Relaxed structures: PbTe

Shear strain was applied to PbTe between [110] and [001]. The strain is the decrease of the right angle between them, in hundredths of a radian. Only the atoms relaxed in the strained cells.

PbTe (Fm-3m), relaxed in HSE06 (our DFT code):
{"group": "Fm-3m", "cell": {"a": 6.517}, "sites": [["Pb", "4a", 0, 0, 0], ["Te", "4b", 0, 0, 0.5]]}

PbTe (Fm-3m), relaxed in rSCAN (GPAW):
{"group": "Fm-3m", "cell": {"a": 6.532}, "sites": [["Pb", "4a", 0, 0, 0], ["Te", "4b", 0, 0, 0.5]]}

PbTe (Fm-3m), relaxed in HISS (our DFT code):
{"group": "Fm-3m", "cell": {"a": 6.499}, "sites": [["Pb", "4a", 0, 0, 0], ["Te", "4b", 0, 0, 0.5]]}

PbTe (Fm-3m), +1.2% shear strain between [110] and [001], relaxed in HSE06 (our DFT code):
{"group": "C2/m", "cell": {"a": 7.937, "b": 4.609, "c": 4.609, "beta": 124.81}, "sites": [["Pb", "2a", 0, 0, 0], ["Te", "2d", 0, 0.5, 0.5]]}

PbTe (Fm-3m), +1.2% shear strain between [110] and [001], relaxed in PBEsol (VASP):
{"group": "C2/m", "cell": {"a": 7.847, "b": 4.556, "c": 4.556, "beta": 124.81}, "sites": [["Pb", "2a", 0, 0, 0], ["Te", "2d", 0, 0.5, 0.5]]}

PbTe (Fm-3m), +1.2% shear strain between [110] and [001], relaxed in r2SCAN (our DFT code):
{"group": "C2/m", "cell": {"a": 7.958, "b": 4.621, "c": 4.621, "beta": 124.81}, "sites": [["Pb", "2a", 0, 0, 0], ["Te", "2d", 0, 0.5, 0.5]]}

PbTe (Fm-3m), +1.2% shear strain between [110] and [001], relaxed in LDA (GPAW):
{"group": "C2/m", "cell": {"a": 7.753, "b": 4.502, "c": 4.502, "beta": 124.81}, "sites": [["Pb", "2a", 0, 0, 0], ["Te", "2d", 0, 0.5, 0.5]]}

PbTe (Fm-3m), +1.2% shear strain between [110] and [001], relaxed in rSCAN (GPAW):
{"group": "C2/m", "cell": {"a": 7.955, "b": 4.619, "c": 4.619, "beta": 124.81}, "sites": [["Pb", "2a", 0, 0, 0], ["Te", "2d", 0, 0.5, 0.5]]}

PbTe (Fm-3m), +1.2% shear strain between [110] and [001], relaxed in HISS (our DFT code):
{"group": "C2/m", "cell": {"a": 7.915, "b": 4.596, "c": 4.596, "beta": 124.81}, "sites": [["Pb", "2a", 0, 0, 0], ["Te", "2d", 0, 0.5, 0.5]]}

PbTe (Fm-3m), +2.4% shear strain between [110] and [001], relaxed in HSE06 (our DFT code):
{"group": "C2/m", "cell": {"a": 7.892, "b": 4.609, "c": 4.609, "beta": 124.35}, "sites": [["Pb", "2a", 0, 0, 0], ["Te", "2d", 0, 0.5, 0.5]]}

PbTe (Fm-3m), +2.4% shear strain between [110] and [001], relaxed in PBEsol (VASP):
{"group": "C2/m", "cell": {"a": 7.803, "b": 4.556, "c": 4.557, "beta": 124.35}, "sites": [["Pb", "2a", 0, 0, 0], ["Te", "2d", 0, 0.5, 0.5]]}

PbTe (Fm-3m), +2.4% shear strain between [110] and [001], relaxed in r2SCAN (our DFT code):
{"group": "C2/m", "cell": {"a": 7.913, "b": 4.621, "c": 4.621, "beta": 124.35}, "sites": [["Pb", "2a", 0, 0, 0], ["Te", "2d", 0, 0.5, 0.5]]}

PbTe (Fm-3m), +2.4% shear strain between [110] and [001], relaxed in LDA (GPAW):
{"group": "C2/m", "cell": {"a": 7.709, "b": 4.502, "c": 4.502, "beta": 124.35}, "sites": [["Pb", "2a", 0, 0, 0], ["Te", "2d", 0, 0.5, 0.5]]}

PbTe (Fm-3m), +2.4% shear strain between [110] and [001], relaxed in rSCAN (GPAW):
{"group": "C2/m", "cell": {"a": 7.91, "b": 4.619, "c": 4.619, "beta": 124.35}, "sites": [["Pb", "2a", 0, 0, 0], ["Te", "2d", 0, 0.5, 0.5]]}

PbTe (Fm-3m), +2.4% shear strain between [110] and [001], relaxed in HISS (our DFT code):
{"group": "C2/m", "cell": {"a": 7.87, "b": 4.596, "c": 4.596, "beta": 124.35}, "sites": [["Pb", "2a", 0, 0, 0], ["Te", "2d", 0, 0.5, 0.5]]}

PbTe (Fm-3m), +3.6% shear strain between [110] and [001], relaxed in HSE06 (our DFT code):
{"group": "C2/m", "cell": {"a": 7.847, "b": 4.609, "c": 4.609, "beta": 123.88}, "sites": [["Pb", "2a", 0, 0, 0], ["Te", "2d", 0, 0.5, 0.5]]}

PbTe (Fm-3m), +3.6% shear strain between [110] and [001], relaxed in PBEsol (VASP):
{"group": "C2/m", "cell": {"a": 7.758, "b": 4.556, "c": 4.557, "beta": 123.88}, "sites": [["Pb", "2a", 0, 0, 0], ["Te", "2d", 0, 0.5, 0.5]]}

PbTe (Fm-3m), +3.6% shear strain between [110] and [001], relaxed in r2SCAN (our DFT code):
{"group": "C2/m", "cell": {"a": 7.868, "b": 4.621, "c": 4.621, "beta": 123.88}, "sites": [["Pb", "2a", 0, 0, 0], ["Te", "2d", 0, 0.5, 0.5]]}

PbTe (Fm-3m), +3.6% shear strain between [110] and [001], relaxed in LDA (GPAW):
{"group": "C2/m", "cell": {"a": 7.665, "b": 4.502, "c": 4.502, "beta": 123.88}, "sites": [["Pb", "2a", 0, 0, 0], ["Te", "2d", 0, 0.5, 0.5]]}

PbTe (Fm-3m), +3.6% shear strain between [110] and [001], relaxed in rSCAN (GPAW):
{"group": "C2/m", "cell": {"a": 7.865, "b": 4.619, "c": 4.62, "beta": 123.88}, "sites": [["Pb", "2a", 0, 0, 0], ["Te", "2d", 0, 0.5, 0.5]]}

PbTe (Fm-3m), +3.6% shear strain between [110] and [001], relaxed in HISS (our DFT code):
{"group": "C2/m", "cell": {"a": 7.825, "b": 4.596, "c": 4.596, "beta": 123.88}, "sites": [["Pb", "2a", 0, 0, 0], ["Te", "2d", 0, 0.5, 0.5]]}
